Relaxed structures: NiFe

Hydrostatic pressure was applied to NiFe. The atoms and the lattice relaxed at each pressure.

NiFe (P4/mmm), at 5 GPa, spin-polarized, relaxed in PBE (GPAW):
{"group": "P4/mmm", "cell": {"a": 2.494, "c": 3.561}, "sites": [["Fe", "1a", 0, 0, 0], ["Ni", "1d", 0.5, 0.5, 0.5]]}

NiFe (P4/mmm), at 10 GPa, spin-polarized, relaxed in PBE (GPAW):
{"group": "P4/mmm", "cell": {"a": 2.474, "c": 3.539}, "sites": [["Fe", "1a", 0, 0, 0], ["Ni", "1d", 0.5, 0.5, 0.5]]}

NiFe (P4/mmm), at 20 GPa, spin-polarized, relaxed in PBE (GPAW):
{"group": "P4/mmm", "cell": {"a": 2.437, "c": 3.504}, "sites": [["Fe", "1a", 0, 0, 0], ["Ni", "1d", 0.5, 0.5, 0.5]]}
